Relaxed structures: AlH3

Films of AlH3 with (010) faces were cut to different thicknesses. Each has the bulk's composition, and bare surfaces. The in-plane lattice was held at the bulk's, and all atoms relaxed.

AlH3 (Pnnm), relaxed in PBEsol (Quantum ESPRESSO):
{"group": "Pnnm", "cell": {"a": 5.406, "b": 7.323, "c": 5.728}, "sites": [["Al", "2c", 0, 0.5, 0], ["Al", "4g", 0.2106, 0.5862, 0.5], ["H", "2a", 0, 0, 0], ["H", "4g", 0.1018, 0.3591, 0.5], ["H", "4g", 0.1809, 0.304, 0], ["H", "8h", 0.2043, 0.5889, 0.1994]]}

The (010) surface of AlH3 (Pnnm), 7.3 Å film, relaxed in PBEsol (Quantum ESPRESSO):
24
Lattice="5.7282 0 0 0 5.4057 0 0 0 19.5657" pbc="T T F"
H 2.864 2.71 6.226
H 0 2.702 7.102
H 0 5.405 7.162
Al 2.864 2.704 7.819
Al 0 1.376 8.27
H 1.724 1.456 8.323
H 4.004 1.456 8.323
H 1.724 3.949 8.326
H 4.005 3.949 8.326
Al 0 4.027 8.272
H 0 2.701 9.444
H 0 5.405 9.467
H 2.864 2.702 10.099
H 2.864 5.404 10.121
H 1.14 1.246 11.239
H 4.588 1.246 11.239
H 1.14 4.158 11.243
H 4.588 4.158 11.243
Al 2.864 1.324 11.294
Al 2.864 4.079 11.295
Al 0 0.001 11.746
H 2.864 2.702 12.404
H 2.864 0 12.463
H 0 0.007 13.34
